Relaxed structures: NbVC

Films of NbVC with (010) faces were cut to different thicknesses. Each has the bulk's composition, and bare surfaces. Indices refer to the conventional cell of the ordered crystal (P21/m). On the hexagonal axes of the simpler crystal in which V and Nb aren't told apart, (010) is of the type {11-20}. The in-plane lattice was held at the bulk's, and all atoms relaxed.

The (010) surface of NbVC (P21/m), 4.5 Å film, relaxed in PBEsol (GPAW):
9
Lattice="5.1937 0.0089 0 -0.1394 4.7486 0 0 0 15.9875" pbc="T T F"
Nb 4.757 3.566 6.545
C 1.229 4.692 6.52
V 2.864 1.217 6.861
Nb 0.373 1.238 7.994
V 2.043 3.574 7.994
C 3.739 4.656 7.994
V 2.864 1.217 9.126
Nb 4.757 3.566 9.443
C 1.229 4.692 9.468

The (010) surface of NbVC (P21/m), 6.0 Å film, relaxed in PBEsol (GPAW):
12
Lattice="5.1937 0.0089 0 -0.1394 4.7486 0 0 0 17.4812" pbc="T T F"
Nb 4.705 3.637 6.503
C 1.246 4.693 6.515
V 2.882 1.195 6.761
Nb 0.406 1.241 7.959
V 2.044 3.625 8
C 3.722 4.748 7.99
C 1.332 0.01 9.491
V 3.01 1.133 9.481
Nb 4.648 3.517 9.522
V 2.173 3.563 10.72
C 3.808 0.065 10.966
Nb 0.35 1.12 10.978

The (010) surface of NbVC (P21/m), 7.5 Å film, relaxed in PBEsol (GPAW):
15
Lattice="5.1937 0.0089 0 -0.1394 4.7486 0 0 0 18.975" pbc="T T F"
Nb 4.685 3.621 6.505
C 1.249 4.68 6.538
V 2.902 1.174 6.736
Nb 0.414 1.247 7.938
V 2.059 3.578 7.982
C 3.717 4.744 7.976
V 3.012 1.08 9.487
Nb 4.625 3.548 9.487
C 1.191 4.726 9.487
Nb 0.414 1.247 11.037
V 2.059 3.578 10.993
C 3.717 4.744 10.999
V 2.902 1.174 12.239
C 1.249 4.68 12.437
Nb 4.685 3.621 12.47
